Computed properties of WNi8 (I4/mmm)

The starting structure is a calculated one, made by putting other elements into a structure from the Materials Project or the Crystallography Open Database and relaxing it with the learned potential PET-OMat.

Our DFT code relaxed the cell in r2SCAN, with our DFT code's soft PAW datasets, plane waves to 500 eV, Gaussian smearing of 0.1 eV. A copy was also relaxed with the hybrid HSE06 (our DFT code) and PBEsol (our DFT code).

Computing times, on virtual CPUs of a shared AMD EPYC server
Method | k-points | One run
r2SCAN (our DFT code) | 10×10×10 | 88 s on 1 CPU
r2SCAN (VASP) | 10×10×10 | not given
PBEsol (our DFT code) | 10×10×10 | 51 s on 1 CPU
r2SCAN (our DFT code, second run) | 10×10×10 | 58 s on 1 CPU
HSE06 (our DFT code) | 10×10×10 | 54 s on 16 CPUs
One run is the wall time to compute the 9-atom cell from scratch, at fixed geometry with those k-points, plus any analysis of its bands, orbitals and charges, which differs between methods.

The properties listed below are for a state with no moment on Ni. HSE06 tends to make a metal's bands too wide and its moments too large, so a GGA is often nearer to measurement. The density of states is a broadened average over interpolated bands, and can be 20% or more from the value at the Fermi level itself. The k-mesh alone can make changes of about 3% in the density of states, so its trend here is hardly resolved.

The crystal is tetragonal (I4/mmm). Its primitive cell in fractional coordinates:
a, b, c = 5.564, 5.564, 5.564 Å; α, β, γ = 95.79°, 95.79°, 142.96°
Ni 0.3328 0.3328 0.6655
Ni 0.6672 0.6672 0.3345
Ni 0.3328 0.6672 0
Ni 0.6672 0.3328 0
Ni 0 0.3342 0.3342
Ni 0 0.6658 0.6658
Ni 0.3342 0 0.3342
Ni 0.6658 0 0.6658
W 0 0 0

Formation energy (eV/atom): r2SCAN gives −0.012, HSE06 gives 0.138, PBEsol gives −0.085
Volume per atom (Å³): r2SCAN gives 10.93, HSE06 gives 10.92, PBEsol gives 10.86
Bulk modulus (GPa): PBEsol gives 249
Density of states at E_F (states/eV per atom): r2SCAN gives 1.18, HSE06 gives 0.55, PBEsol gives 1.22
Shear modulus (GPa): PBEsol gives 103
Debye temperature from elasticity (K): PBEsol gives 459

It has no band gap in r2SCAN, and the states at the Fermi level are mainly Ni d. It has none in HSE06 either.

At 0 K, PBEsol finds no imaginary vibration at the zone centre.